Crystal record: In5Ga3 (Fmmm)

This crystal was derived from In (I4/mmm) by replacing 37.5% of the In by Ga in an ordered pattern.

Method
Our DFT code relaxed the cell in r2SCAN, with our DFT code's soft PAW datasets, plane waves to 500 eV, Gaussian smearing of 0.1 eV. A copy was also relaxed with the hybrid HSE06 (our DFT code) and PBEsol (our DFT code).

Computing times, on virtual CPUs of a shared AMD EPYC server
Method | k-points | One run
r2SCAN (our DFT code) | 8×8×8 | 2.8 min on 1 CPU
PBEsol (our DFT code) | 8×8×8 | 98 s on 1 CPU
r2SCAN-L (VASP) | 8×8×8 | not given
r2SCAN+D3(BJ) (our DFT code) | 8×8×8 | 59 s on 1 CPU
HISS (our DFT code) | 7×7×7 | 6 min on 8 CPUs
HSE06 (our DFT code) | 7×7×7 | 2.3 min on 12 CPUs
One run is the wall time to compute the 8-atom cell from scratch, at fixed geometry with those k-points, plus any analysis of its bands, orbitals and charges, which differs between methods.

A machine-learned potential finds that this structure, once disturbed, distorts and gains at least 7 meV per atom. HSE06 tends to make a metal's bands too wide and its moments too large, so a GGA is often nearer to measurement. The density of states is a broadened average over interpolated bands, and can be 20% or more from the value at the Fermi level itself.

Structure
The crystal is orthorhombic (Fmmm). Its primitive cell in extended XYZ format, in Å:
8
Lattice="-0.0071 -6.1675 0 -6.1675 -0.0071 0 -3.0802 3.0802 -4.8905" pbc="T T T"
Ga 0 0 0
Ga -4.624 1.537 -2.445
Ga -3.087 -3.087 0
In -1.54 1.54 -2.445
In -3.084 -0.004 0
In -0.004 -3.084 0
In -1.544 -1.544 -2.445
In -4.627 -1.547 -2.445

Stability
At 0 K, PBEsol finds it unstable, with imaginary vibration at the zone centre (down to 31i cm⁻¹). In r2SCAN it is unstable against its elements.

Properties
Formation energy (eV/atom): r2SCAN gives 0.091, HSE06 gives 0.054, PBEsol gives 0.043
Volume per atom (Å³): r2SCAN gives 23.25, HSE06 gives 23.74, PBEsol gives 22.77
Bulk modulus (GPa): PBEsol gives 49
Density of states within 0.4 eV of E_F (states/eV per atom): r2SCAN gives 0.41, HSE06 gives 0.40, PBEsol gives 0.43
Shear modulus (GPa): PBEsol gives 8

It has no band gap in r2SCAN, and the states at the Fermi level are mainly In p, Ga p and In s. It has none in HISS or HSE06 either. The machine-learned potential PET-OMat-S has no result, as it relaxes the crystal to another structure.